Relaxed structures: Sn2Si4C5Ge

One point defect at a time was put into Sn2Si4C5Ge: C vacancy (site 2 of 3); C-on-Ge antisite; Sn interstitial. The perfect cell has 48 atoms. Its lattice was held, and the atoms relaxed.

Sn2Si4C5Ge (P2), relaxed in r2SCAN:
{"group": "P2", "cell": {"a": 4.772, "b": 4.776, "c": 7.433, "beta": 107.19}, "sites": [["C", "1a", 0, 0.9471, 0], ["C", "2e", 0.1679, 0.5172, 0.3573], ["C", "2e", 0.2932, 0.9922, 0.6378], ["Ge", "1c", 0.5, 0.5491, 0], ["Si", "1b", 0, 0.2659, 0.5], ["Si", "1d", 0.5, 0.7451, 0.5], ["Si", "2e", 0.1195, 0.7695, 0.8003], ["Sn", "2e", 0.3252, 0.2175, 0.1857]]}

Sn2Si4C5Ge (P2), relaxed in PBEsol:
{"group": "P2", "cell": {"a": 4.768, "b": 4.764, "c": 7.405, "beta": 107.09}, "sites": [["C", "1a", 0, 0.9459, 0], ["C", "2e", 0.1693, 0.5169, 0.3576], ["C", "2e", 0.2924, 0.9921, 0.6369], ["Ge", "1c", 0.5, 0.5526, 0], ["Si", "1b", 0, 0.2659, 0.5], ["Si", "1d", 0.5, 0.7452, 0.5], ["Si", "2e", 0.1168, 0.7702, 0.7985], ["Sn", "2e", 0.3257, 0.216, 0.1856]]}

Sn2Si4C5Ge (P2), relaxed in r2SCAN+D3(BJ)-ATM:
{"group": "P2", "cell": {"a": 4.76, "b": 4.764, "c": 7.41, "beta": 107.18}, "sites": [["C", "1a", 0, 0.9469, 0], ["C", "2e", 0.1681, 0.5172, 0.3574], ["C", "2e", 0.293, 0.9922, 0.6376], ["Ge", "1c", 0.5, 0.5494, 0], ["Si", "1b", 0, 0.266, 0.5], ["Si", "1d", 0.5, 0.7451, 0.5], ["Si", "2e", 0.1193, 0.7696, 0.8], ["Sn", "2e", 0.3252, 0.2173, 0.1857]]}

A neutral C vacancy (site 2 of 3) in Sn2Si4C5Ge (P2), 48-atom cell, relaxed in r2SCAN:
47
Lattice="-2.4816 -4.7761 -7.1344 2.4816 -4.7761 7.1344 -7.0623 0 7.0078" pbc="T T T"
C -4.704 -4.793 -4.603
Si -1.541 -6.015 -3.616
C -2.628 -4.809 -2.577
Si -3.742 -5.887 -1.473
Sn -1.098 -3.763 -1.398
Sn -5.912 -3.715 -1.376
C -4.695 -5.001 -0.13
Ge -2.36 -2.153 -0.12
Ge -2.368 -6.942 -0.046
Sn -3.586 -3.712 1.237
Si -1.013 -5.91 1.414
Si -5.586 -5.726 1.361
Si -1.072 -1.097 1.357
Sn -8.349 -4.027 1.473
C -4.681 -2.234 2.434
C -4.757 -7.059 2.481
C -2.256 -4.85 2.546
C -0.174 -2.388 2.5
C -0.004 -7.112 2.551
Si -5.937 -8.244 3.437
Si -5.709 -3.497 3.394
Si -1.173 -8.262 3.543
Si -3.517 -5.999 3.532
Si -1.214 -3.555 3.538
Si -3.502 -1.169 3.5
C -7.101 -6.982 4.369
C -6.977 -2.372 4.399
C -2.297 -7.075 4.549
C -4.805 -4.822 4.535
C -0.074 -4.816 4.519
C -2.299 -2.308 4.555
Si -6.056 -5.902 5.63
Si -6.007 -1.104 5.599
Si -1.285 -5.867 5.654
Sn -3.45 -3.666 5.827
Sn 1.371 -3.727 5.765
C -7.06 -5.015 7.01
C -7.058 -0.26 6.97
C -2.319 -5.027 7.068
Ge -4.78 -7.082 7.18
Ge -4.651 -2.007 7.187
Sn -5.949 -3.708 8.338
Sn -1.164 -3.739 8.395
Si -3.327 -5.888 8.457
C -4.524 -4.805 9.598
Si -5.813 -6.014 10.554
C -2.36 -4.785 11.593

A neutral C vacancy (site 2 of 3) in Sn2Si4C5Ge (P2), 48-atom cell, relaxed in PBEsol:
47
Lattice="-2.4884 -4.7639 -7.1151 2.4884 -4.7639 7.1151 -7.0462 0 6.9765" pbc="T T T"
C -4.705 -4.781 -4.589
Si -1.534 -6.006 -3.6
C -2.63 -4.795 -2.576
Si -3.752 -5.871 -1.48
Sn -1.096 -3.761 -1.403
Sn -5.912 -3.713 -1.378
C -4.696 -4.99 -0.125
Ge -2.344 -2.123 -0.135
Ge -2.364 -6.909 -0.048
Sn -3.562 -3.703 1.219
Si -1 -5.891 1.421
Si -5.58 -5.687 1.388
Si -1.06 -1.088 1.367
Sn -8.334 -4.027 1.461
C -4.668 -2.238 2.414
C 0.007 -7.096 2.542
C -4.746 -7.042 2.472
C -2.247 -4.839 2.539
C -0.165 -2.383 2.493
Si -5.927 -8.225 3.419
Si -5.706 -3.508 3.361
Si -1.166 -8.241 3.53
Si -3.51 -5.983 3.519
Si -1.21 -3.546 3.529
Si -3.497 -1.168 3.485
C -7.095 -6.961 4.338
C -6.963 -2.373 4.364
C -2.293 -7.06 4.532
C -4.796 -4.811 4.513
C -0.068 -4.804 4.496
C -2.3 -2.304 4.538
Si -6.05 -5.886 5.591
Si -1.287 -5.845 5.623
Si -6 -1.107 5.559
Sn 1.376 -3.724 5.746
Sn -3.448 -3.656 5.813
C -7.043 -0.268 6.936
C -7.045 -5.006 6.978
C -2.308 -5.018 7.042
Ge -4.776 -7.053 7.155
Ge -4.635 -1.971 7.171
Sn -5.928 -3.703 8.301
Si -3.306 -5.874 8.434
Sn -1.153 -3.733 8.367
C -4.505 -4.794 9.565
Si -5.79 -5.999 10.512
C -2.345 -4.775 11.546

A neutral C vacancy (site 2 of 3) in Sn2Si4C5Ge (P2), 48-atom cell, relaxed in r2SCAN+D3(BJ)-ATM:
47
Lattice="-2.4762 -4.7637 -7.1134 2.4762 -4.7637 7.1134 -7.0429 0 6.9858" pbc="T T T"
C -4.693 -4.78 -4.59
Si -1.536 -6 -3.605
C -2.623 -4.796 -2.569
Si -3.734 -5.872 -1.468
Sn -1.094 -3.755 -1.396
Sn -5.897 -3.706 -1.374
C -4.684 -4.988 -0.127
Ge -2.351 -2.144 -0.123
Ge -2.362 -6.923 -0.046
Sn -3.572 -3.702 1.231
Si -1.009 -5.895 1.411
Si -5.574 -5.703 1.365
Si -1.069 -1.093 1.354
Sn -8.324 -4.02 1.47
C -4.667 -2.229 2.424
C -0.002 -7.094 2.542
C -4.745 -7.04 2.474
C -2.249 -4.838 2.539
C -0.173 -2.381 2.492
Si -5.922 -8.223 3.426
Si -5.692 -3.493 3.379
Si -1.169 -8.24 3.532
Si -3.508 -5.983 3.522
Si -1.211 -3.546 3.528
Si -3.493 -1.166 3.489
C -7.083 -6.962 4.353
C -6.957 -2.369 4.381
C -2.29 -7.057 4.535
C -4.792 -4.81 4.521
C -0.072 -4.803 4.504
C -2.294 -2.302 4.541
Si -6.04 -5.887 5.611
Si -1.282 -5.851 5.635
Si -5.989 -1.104 5.579
Sn 1.369 -3.718 5.748
Sn -3.442 -3.655 5.811
C -7.039 -0.26 6.947
C -7.041 -5.003 6.988
C -2.313 -5.014 7.046
Ge -4.768 -7.064 7.159
Ge -4.636 -1.998 7.168
Sn -5.932 -3.699 8.312
Si -3.317 -5.873 8.431
Sn -1.162 -3.729 8.37
C -4.51 -4.793 9.569
Si -5.796 -5.999 10.521
C -2.352 -4.773 11.556

A neutral C-on-Ge antisite in Sn2Si4C5Ge (P2), 48-atom cell, relaxed in r2SCAN:
{"group": "C2", "cell": {"a": 15.107, "b": 9.552, "c": 9.949, "beta": 115.6}, "sites": [["C", "2a", 0, 0.8521, 0], ["C", "4c", 0.0057, 0.8672, 0.6574], ["C", "4c", 0.0089, 0.3651, 0.6572], ["C", "4c", 0.1078, 0.6291, 0.5777], ["C", "4c", 0.1084, 0.1287, 0.5781], ["C", "4c", 0.121, 0.1412, 0.2442], ["C", "4c", 0.1212, 0.6588, 0.2461], ["C", "4c", 0.1375, 0.6362, 0.9227], ["C", "4c", 0.1408, 0.1246, 0.9237], ["C", "4c", 0.245, 0.8667, 0.845], ["C", "4c", 0.2494, 0.8684, 0.1495], ["Ge", "2a", 0, 0.3514, 0], ["Ge", "4c", 0.2463, 0.3503, 0.4918], ["Si", "2b", 0, 0.491, 0.5], ["Si", "2b", 0, 0.994, 0.5], ["Si", "4c", 0.1018, 0.2358, 0.405], ["Si", "4c", 0.1056, 0.7424, 0.4114], ["Si", "4c", 0.1247, 0.7533, 0.75], ["Si", "4c", 0.1251, 0.7546, 0.0795], ["Si", "4c", 0.128, 0.2506, 0.7529], ["Si", "4c", 0.1443, 0.238, 0.0901], ["Si", "4c", 0.2489, 0.4948, 0.0008], ["Sn", "4c", 0.0027, 0.5165, 0.8183], ["Sn", "4c", 0.004, 0.9983, 0.8367], ["Sn", "4c", 0.2466, 0.5133, 0.6783], ["Sn", "4c", 0.2491, 0.5218, 0.3144]]}

A neutral C-on-Ge antisite in Sn2Si4C5Ge (P2), 48-atom cell, relaxed in PBEsol:
{"group": "C2", "cell": {"a": 15.075, "b": 9.528, "c": 9.916, "beta": 115.44}, "sites": [["C", "2a", 0, 0.8518, 0], ["C", "4c", 0.006, 0.8673, 0.6577], ["C", "4c", 0.0096, 0.3651, 0.6579], ["C", "4c", 0.1075, 0.629, 0.5778], ["C", "4c", 0.108, 0.1288, 0.5783], ["C", "4c", 0.1207, 0.1413, 0.2443], ["C", "4c", 0.1213, 0.6596, 0.2463], ["C", "4c", 0.1379, 0.6363, 0.923], ["C", "4c", 0.141, 0.1246, 0.9235], ["C", "4c", 0.2447, 0.8668, 0.8444], ["C", "4c", 0.2494, 0.8682, 0.1495], ["Ge", "2a", 0, 0.35, 0], ["Ge", "4c", 0.2461, 0.3486, 0.491], ["Si", "2b", 0, 0.4909, 0.5], ["Si", "2b", 0, 0.9939, 0.5], ["Si", "4c", 0.1005, 0.2353, 0.4043], ["Si", "4c", 0.1047, 0.7421, 0.4113], ["Si", "4c", 0.1248, 0.7532, 0.7499], ["Si", "4c", 0.1255, 0.7549, 0.0794], ["Si", "4c", 0.1284, 0.2506, 0.7534], ["Si", "4c", 0.1453, 0.2376, 0.0908], ["Si", "4c", 0.2487, 0.495, 0.0008], ["Sn", "4c", 0.0027, 0.5172, 0.8182], ["Sn", "4c", 0.0042, 0.9986, 0.837], ["Sn", "4c", 0.2466, 0.5136, 0.6779], ["Sn", "4c", 0.2491, 0.5229, 0.3145]]}

A neutral C-on-Ge antisite in Sn2Si4C5Ge (P2), 48-atom cell, relaxed in r2SCAN+D3(BJ)-ATM:
{"group": "C2", "cell": {"a": 15.064, "b": 9.527, "c": 9.92, "beta": 115.57}, "sites": [["C", "2a", 0, 0.852, 0], ["C", "4c", 0.0057, 0.8672, 0.6574], ["C", "4c", 0.009, 0.365, 0.6573], ["C", "4c", 0.1078, 0.6291, 0.5777], ["C", "4c", 0.1084, 0.1287, 0.5781], ["C", "4c", 0.1209, 0.1412, 0.2442], ["C", "4c", 0.1212, 0.659, 0.2462], ["C", "4c", 0.1376, 0.6362, 0.9227], ["C", "4c", 0.1408, 0.1246, 0.9236], ["C", "4c", 0.245, 0.8667, 0.8449], ["C", "4c", 0.2494, 0.8683, 0.1495], ["Ge", "2a", 0, 0.3513, 0], ["Ge", "4c", 0.2463, 0.3501, 0.4917], ["Si", "2b", 0, 0.491, 0.5], ["Si", "2b", 0, 0.994, 0.5], ["Si", "4c", 0.1016, 0.2357, 0.4049], ["Si", "4c", 0.1055, 0.7424, 0.4115], ["Si", "4c", 0.1247, 0.7533, 0.75], ["Si", "4c", 0.1252, 0.7547, 0.0795], ["Si", "4c", 0.128, 0.2506, 0.7529], ["Si", "4c", 0.1444, 0.238, 0.0901], ["Si", "4c", 0.2489, 0.4949, 0.0008], ["Sn", "4c", 0.0027, 0.5166, 0.8183], ["Sn", "4c", 0.004, 0.9984, 0.8367], ["Sn", "4c", 0.2466, 0.5134, 0.6782], ["Sn", "4c", 0.2491, 0.5219, 0.3144]]}

A neutral Sn interstitial in Sn2Si4C5Ge (P2), 48-atom cell, relaxed in r2SCAN:
49
Lattice="-2.4816 -4.7761 -7.1344 2.4816 -4.7761 7.1344 -7.0623 0 7.0078" pbc="T T T"
Si -3.358 -4.749 -3.908
C -2.382 -5.347 -2.467
Sn -1.185 -3.762 -1.549
Sn -5.918 -3.694 -1.38
Si -3.745 -6.063 -1.314
Ge -2.473 -2.205 -0.246
C -4.75 -5.015 -0.078
Ge -2.315 -6.985 0.175
Sn -3.68 -3.671 1.234
Si -0.974 -1.286 1.185
Si -5.789 -5.85 1.345
Si -1.003 -5.596 1.314
Sn -8.601 -3.801 1.341
C 0.256 -6.48 2.322
C -2.397 -0.566 2.38
C -4.748 -6.994 2.524
C -7.011 -4.861 2.493
C -2.273 -4.692 2.524
C -4.879 -2.361 2.465
C -0.008 -2.39 2.471
Si -8.176 -6.2 3.436
Si -6.008 -3.5 3.446
Si -5.818 -8.251 3.487
Si -1.167 -3.477 3.549
Si -3.612 -1.389 3.517
Si -3.685 -5.758 3.553
Sn -1.085 -7.237 3.715
C -7.08 -2.24 4.385
C -6.941 -7.154 4.505
C -4.951 -4.689 4.506
C -0.103 -4.672 4.621
C -2.302 -2.364 4.61
C -2.646 -6.56 4.857
Si -6.033 -1.094 5.536
Si -6.034 -5.851 5.621
Sn -3.493 -3.722 5.816
Sn 1.383 -3.679 5.85
Si -1.37 -5.571 5.862
C -7.097 -4.872 6.871
C -7.059 -0.297 6.897
Ge -4.696 -2.06 7.043
Ge -4.783 -6.993 7.143
C -2.332 -4.863 7.274
Sn -5.881 -3.744 8.275
Si -3.359 -5.852 8.517
Sn -1.1 -3.757 8.62
C -4.419 -4.67 9.616
Si -5.693 -5.736 10.554
C -2.289 -4.827 11.561

A neutral Sn interstitial in Sn2Si4C5Ge (P2), 48-atom cell, relaxed in PBEsol:
49
Lattice="-2.4884 -4.7639 -7.1151 2.4884 -4.7639 7.1151 -7.0462 0 6.9765" pbc="T T T"
Si -3.37 -4.762 -3.879
C -2.378 -5.356 -2.446
Sn -1.189 -3.759 -1.564
Sn -5.904 -3.697 -1.389
Si -3.756 -6.052 -1.309
Ge -2.478 -2.198 -0.27
C -4.744 -5.002 -0.075
Ge -2.317 -6.959 0.185
Sn -3.669 -3.662 1.23
Si -0.973 -1.306 1.166
Si -5.768 -5.831 1.348
Si -0.995 -5.568 1.31
Sn -8.598 -3.802 1.336
C 0.276 -6.477 2.296
C -2.383 -0.598 2.353
C -4.732 -6.972 2.512
C -7.001 -4.849 2.485
C -2.262 -4.68 2.522
C -4.87 -2.356 2.451
C 0.001 -2.375 2.46
Si -8.157 -6.189 3.408
Si -6.003 -3.487 3.428
Si -5.801 -8.228 3.469
Si -3.676 -5.735 3.534
Si -1.158 -3.461 3.536
Si -3.605 -1.395 3.506
Sn -1.102 -7.226 3.68
C -7.076 -2.228 4.36
C -6.925 -7.136 4.484
C -4.944 -4.666 4.485
C -0.089 -4.662 4.591
C -2.299 -2.358 4.597
C -2.654 -6.54 4.852
Si -6.027 -1.082 5.493
Si -6.026 -5.828 5.585
Si -1.365 -5.541 5.827
Sn -3.489 -3.714 5.803
Sn 1.383 -3.667 5.831
C -7.081 -4.852 6.834
C -7.048 -0.294 6.868
Ge -4.686 -2.023 7.017
Ge -4.768 -6.964 7.118
C -2.315 -4.84 7.253
Sn -5.856 -3.738 8.236
Si -3.335 -5.83 8.497
Sn -1.076 -3.759 8.614
C -4.401 -4.653 9.584
Si -5.681 -5.717 10.523
C -2.268 -4.814 11.513

A neutral Sn interstitial in Sn2Si4C5Ge (P2), 48-atom cell, relaxed in r2SCAN+D3(BJ)-ATM:
49
Lattice="-2.4762 -4.7637 -7.1134 2.4762 -4.7637 7.1134 -7.0429 0 6.9858" pbc="T T T"
Si -3.351 -4.741 -3.895
C -2.375 -5.337 -2.457
Sn -1.183 -3.753 -1.547
Sn -5.901 -3.685 -1.377
Si -3.737 -6.049 -1.308
Ge -2.466 -2.199 -0.248
C -4.737 -5.001 -0.078
Ge -2.309 -6.968 0.177
Sn -3.67 -3.661 1.229
Si -0.97 -1.283 1.179
Si -5.773 -5.835 1.341
Si -1.002 -5.58 1.31
Sn -8.58 -3.79 1.336
C 0.256 -6.465 2.314
C -2.391 -0.569 2.369
C -4.734 -6.974 2.516
C -6.994 -4.848 2.485
C -2.267 -4.679 2.518
C -4.866 -2.355 2.457
C -0.007 -2.383 2.463
Si -8.153 -6.184 3.423
Si -5.994 -3.491 3.434
Si -5.801 -8.229 3.476
Si -3.674 -5.741 3.541
Si -1.163 -3.467 3.538
Si -3.603 -1.387 3.507
Sn -1.082 -7.221 3.706
C -7.062 -2.232 4.371
C -6.922 -7.135 4.49
C -4.938 -4.675 4.492
C -0.1 -4.659 4.605
C -2.296 -2.358 4.597
C -2.64 -6.542 4.844
Si -6.016 -1.091 5.517
Si -6.018 -5.835 5.602
Si -1.364 -5.554 5.843
Sn -3.484 -3.714 5.799
Sn 1.381 -3.668 5.832
C -7.078 -4.859 6.849
C -7.039 -0.296 6.875
Ge -4.682 -2.052 7.021
Ge -4.769 -6.974 7.121
C -2.324 -4.849 7.253
Sn -5.863 -3.736 8.249
Si -3.349 -5.837 8.492
Sn -1.095 -3.749 8.598
C -4.406 -4.657 9.587
Si -5.678 -5.72 10.524
C -2.28 -4.815 11.524
